Relaxed structures: ZrAs

Films of ZrAs with (11-20) faces were cut to different thicknesses. Each has the bulk's composition, and bare surfaces. The in-plane lattice was held at the bulk's, and all atoms relaxed.

The (11-20) surface of ZrAs (P63/mmc), 3.8 Å film, relaxed in PBEsol (VASP):
16
Lattice="12.8418 0 0 0 6.5559 0 0 0 14.8925" pbc="T T F"
As 3.21 0.325 6.193
As 0 3.278 6.171
As 6.421 3.278 6.171
As 9.631 6.231 6.193
Zr 8.017 1.477 7.258
Zr 11.245 1.477 7.258
Zr 1.597 5.079 7.258
Zr 4.824 5.079 7.258
Zr 1.597 1.801 7.634
Zr 4.824 1.801 7.634
Zr 8.017 4.755 7.634
Zr 11.245 4.755 7.634
As 0 0 8.722
As 6.421 0 8.722
As 9.631 2.953 8.7
As 3.21 3.602 8.7

The (11-20) surface of ZrAs (P63/mmc), 5.7 Å film, relaxed in PBEsol (VASP):
24
Lattice="12.8418 0 0 0 6.5559 0 0 0 16.785" pbc="T T F"
As 0 3.278 6.284
As 6.421 3.278 6.284
As 3.21 0.857 6.51
As 9.631 5.699 6.51
Zr 7.944 1.185 6.749
Zr 11.319 1.185 6.749
Zr 1.523 5.371 6.749
Zr 4.898 5.371 6.749
As 0 0 8.392
As 6.421 0 8.392
Zr 1.526 2.101 8.392
Zr 4.895 2.101 8.392
As 9.631 2.326 8.392
As 3.21 4.23 8.392
Zr 7.947 4.455 8.392
Zr 11.316 4.455 8.392
Zr 7.944 1.185 10.036
Zr 11.319 1.185 10.036
Zr 1.523 5.371 10.036
Zr 4.898 5.371 10.036
As 3.21 0.857 10.275
As 9.631 5.699 10.275
As 0 3.278 10.501
As 6.421 3.278 10.501

The (11-20) surface of ZrAs (P63/mmc), 7.6 Å film, relaxed in PBEsol (VASP):
32
Lattice="12.8418 0 0 0 6.5559 0 0 0 18.6775" pbc="T T F"
As 0 3.278 6.221
As 6.421 3.278 6.221
As 3.21 0.8 6.484
As 9.631 5.756 6.484
Zr 7.921 1.192 6.864
Zr 11.342 1.192 6.864
Zr 1.5 5.364 6.864
Zr 4.921 5.364 6.864
Zr 1.534 2.136 8.214
Zr 4.887 2.136 8.214
Zr 7.955 4.42 8.214
Zr 11.308 4.42 8.214
As 9.631 2.271 8.509
As 3.21 4.284 8.509
As 0 0 8.563
As 6.421 0 8.563
As 0 3.278 10.115
As 6.421 3.278 10.115
As 3.21 1.006 10.169
As 9.631 5.549 10.169
Zr 7.955 1.142 10.463
Zr 11.308 1.142 10.463
Zr 1.534 5.414 10.463
Zr 4.887 5.414 10.463
Zr 1.5 2.086 11.813
Zr 4.921 2.086 11.813
Zr 7.921 4.47 11.813
Zr 11.342 4.47 11.813
As 9.631 2.478 12.193
As 3.21 4.078 12.193
As 0 0 12.457
As 6.421 0 12.457

The (11-20) surface of ZrAs (P63/mmc), 9.5 Å film, relaxed in PBEsol (VASP):
40
Lattice="12.8418 0 0 0 6.5559 0 0 0 20.57" pbc="T T F"
As 0 3.278 6.264
As 6.421 3.278 6.264
As 3.21 0.864 6.492
As 9.631 5.692 6.492
Zr 7.981 1.207 6.798
Zr 11.282 1.207 6.798
Zr 1.56 5.349 6.798
Zr 4.861 5.349 6.798
Zr 1.523 2.123 8.286
Zr 4.898 2.123 8.286
Zr 7.944 4.433 8.286
Zr 11.319 4.433 8.286
As 0 0 8.41
As 6.421 0 8.41
As 9.631 2.292 8.503
As 3.21 4.263 8.503
As 3.21 1.104 10.285
Zr 7.914 1.082 10.285
Zr 11.349 1.082 10.285
As 0 3.278 10.285
As 6.421 3.278 10.285
Zr 1.493 5.474 10.285
Zr 4.928 5.474 10.285
As 9.631 5.452 10.285
As 9.631 2.292 12.067
As 3.21 4.263 12.067
As 0 0 12.16
As 6.421 0 12.16
Zr 1.523 2.123 12.284
Zr 4.898 2.123 12.284
Zr 7.944 4.433 12.284
Zr 11.319 4.433 12.284
Zr 7.981 1.207 13.772
Zr 11.282 1.207 13.772
Zr 1.56 5.349 13.772
Zr 4.861 5.349 13.772
As 3.21 0.864 14.078
As 9.631 5.692 14.078
As 0 3.278 14.306
As 6.421 3.278 14.306
